Relaxed structures: La2LuAlO6

In La2LuAlO6, every Lu atom was replaced by Sc or Bi. Each began in the structure of La2LuAlO6, and the atoms and the lattice relaxed within its symmetry.

La2LuAlO6 (I4/m), unstable to distortion according to a learned potential, relaxed in PBEsol (VASP):
{"group": "I4/m", "cell": {"a": 5.596, "c": 7.982}, "sites": [["Al", "2b", 0, 0, 0.5], ["La", "4d", 0, 0.5, 0.25], ["Lu", "2a", 0, 0, 0], ["O", "4e", 0, 0, 0.2658], ["O", "8h", 0.1676, 0.6984, 0.5]]}

La2LuAlO6 (I4/m), unstable to distortion according to a learned potential, relaxed in r2SCAN (VASP):
{"group": "I4/m", "cell": {"a": 5.625, "c": 8.014}, "sites": [["Al", "2b", 0, 0, 0.5], ["La", "4d", 0, 0.5, 0.25], ["Lu", "2a", 0, 0, 0], ["O", "4e", 0, 0, 0.2664], ["O", "8h", 0.1691, 0.7011, 0.5]]}

La2LuAlO6 (I4/m), unstable to distortion according to a learned potential, relaxed in SCAN+rVV10 (VASP):
{"group": "I4/m", "cell": {"a": 5.606, "c": 7.979}, "sites": [["Al", "2b", 0, 0, 0.5], ["La", "4d", 0, 0.5, 0.25], ["Lu", "2a", 0, 0, 0], ["O", "4e", 0, 0, 0.2664], ["O", "8h", 0.1695, 0.7012, 0.5]]}

La2ScAlO6 (I4/m), unstable to distortion according to a learned potential, relaxed in HSE06 (VASP):
{"group": "I4/m", "cell": {"a": 5.514, "c": 7.859}, "sites": [["Al", "2b", 0, 0, 0.5], ["La", "4d", 0, 0.5, 0.25], ["O", "4e", 0, 0, 0.2604], ["O", "8h", 0.1834, 0.7042, 0.5], ["Sc", "2a", 0, 0, 0]]}

La2BiAlO6 (I4/m), unstable to distortion according to a learned potential, relaxed in HSE06 (VASP):
{"group": "I4/m", "cell": {"a": 5.76, "c": 8.159}, "sites": [["Al", "2b", 0, 0, 0.5], ["Bi", "2a", 0, 0, 0], ["La", "4d", 0, 0.5, 0.25], ["O", "4e", 0, 0, 0.2732], ["O", "8h", 0.1463, 0.6951, 0.5]]}

La2BiAlO6 (I4/m), unstable to distortion according to a learned potential, relaxed in r2SCAN (VASP):
{"group": "I4/m", "cell": {"a": 5.764, "c": 8.197}, "sites": [["Al", "2b", 0, 0, 0.5], ["Bi", "2a", 0, 0, 0], ["La", "4d", 0, 0.5, 0.25], ["O", "4e", 0, 0, 0.2736], ["O", "8h", 0.1456, 0.6965, 0.5]]}

La2BiAlO6 (I4/m), unstable to distortion according to a learned potential, relaxed in SCAN+rVV10 (VASP):
{"group": "I4/m", "cell": {"a": 5.742, "c": 8.18}, "sites": [["Al", "2b", 0, 0, 0.5], ["Bi", "2a", 0, 0, 0], ["La", "4d", 0, 0.5, 0.25], ["O", "4e", 0, 0, 0.2736], ["O", "8h", 0.1447, 0.6964, 0.5]]}

La2ScAlO6 (I4/m), held on the lattice of La2LuAlO6, relaxed in HSE06 (VASP):
{"group": "I4/m", "cell": {"a": 5.625, "c": 7.992}, "sites": [["Al", "2b", 0, 0, 0.5], ["La", "4d", 0, 0.5, 0.25], ["O", "4e", 0, 0, 0.2604], ["O", "8h", 0.1816, 0.7017, 0.5], ["Sc", "2a", 0, 0, 0]]}

La2ScAlO6 (I4/m), held on the lattice of La2LuAlO6, relaxed in PBEsol (VASP):
{"group": "I4/m", "cell": {"a": 5.596, "c": 7.982}, "sites": [["Al", "2b", 0, 0, 0.5], ["La", "4d", 0, 0.5, 0.25], ["O", "4e", 0, 0, 0.26], ["O", "8h", 0.1809, 0.7007, 0.5], ["Sc", "2a", 0, 0, 0]]}

La2ScAlO6 (I4/m), held on the lattice of La2LuAlO6, relaxed in r2SCAN (VASP):
{"group": "I4/m", "cell": {"a": 5.625, "c": 8.014}, "sites": [["Al", "2b", 0, 0, 0.5], ["La", "4d", 0, 0.5, 0.25], ["O", "4e", 0, 0, 0.2607], ["O", "8h", 0.1825, 0.7038, 0.5], ["Sc", "2a", 0, 0, 0]]}
